C14H10P4 (P-1)

This crystal was derived from C14H10N4 (P-1) by replacing N by P.

Method
The geometry is from r2SCAN+D3(BJ) (our DFT code, 500 eV cutoff) under symmetry constraints. Single-point runs followed with the hybrid HSE06+D3(BJ) (VASP).

Computing times, on virtual CPUs of a shared AMD EPYC server
Method | k-points | One run
r2SCAN+D3(BJ) (our DFT code) | 3×3×3 | 45 s on 1 CPU
r2SCAN+D3(BJ) (VASP) | 3×3×3 | not given
r2SCAN+D4 (VASP) | 3×3×3 | not given
TASK (VASP) | 3×3×3 | not given
revPBE0 (our DFT code) | 2×2×2 | 45 s on 1 CPU
HSE06+D3(BJ) (VASP) | 2×2×2 | not given
One run is the wall time to compute the 28-atom cell from scratch, at fixed geometry with those k-points, plus any analysis of its bands, orbitals and charges, which differs between methods.

An atom moved by 1.3 Å as the cell relaxed, so its bonds may not be those that it was built with. The cell's proportions changed by 65% as it relaxed. The formation energy's elemental references include diamond-cubic C and orthorhombic P.

Structure
Triclinic, P-1 (No. 2), with a = 7.011 Å, b = 7.253 Å, c = 7.310 Å, α = 77.9°, β = 88.9°, γ = 65.9°
H 2i (0.261, 0.184, 0.413), 2i (0.058, 0.796, 0.083), 2i (0.602, 0.315, 0.016), 2i (0.528, 0.121, 0.663), 2i (0.197, 0.282, 0.803)
C 2i (0.109, 0.216, 0.347), 2i (0.109, 0.186, 0.166), 2i (0.924, 0.231, 0.058), 2i (0.724, 0.296, 0.117), 2i (0.310, 0.095, 0.081), 2i (0.515, 0.064, 0.810), 2i (0.329, 0.157, 0.890)
P 2i (0.635, 0.351, 0.331), 2i (0.096, 0.699, 0.510)

Properties
Property | r2SCAN+D3(BJ) | HSE06+D3(BJ)
Band gap (eV) | 2.24 | 2.77
Formation energy (eV/atom) | 0.074 | n/a
Volume per atom (Å³) | 11.81 | n/a

In r2SCAN+D3(BJ) the gap is indirect; the valence edge is mainly C p and P p; the conduction edge is mainly C p and P p. revPBE0 typically makes a semiconductor's gap 0.6 eV too wide. The hybrid revPBE0 in our DFT code disagrees on the band gap, giving 3.47 eV. The machine-learned potential SevenNet-l3i5+D3(BJ) has no result, as it relaxes the crystal to another structure.

Stability
At 0 K, rVV10 in our DFT code finds no imaginary vibration at the zone centre. In r2SCAN+D3(BJ) it is unstable against its elements.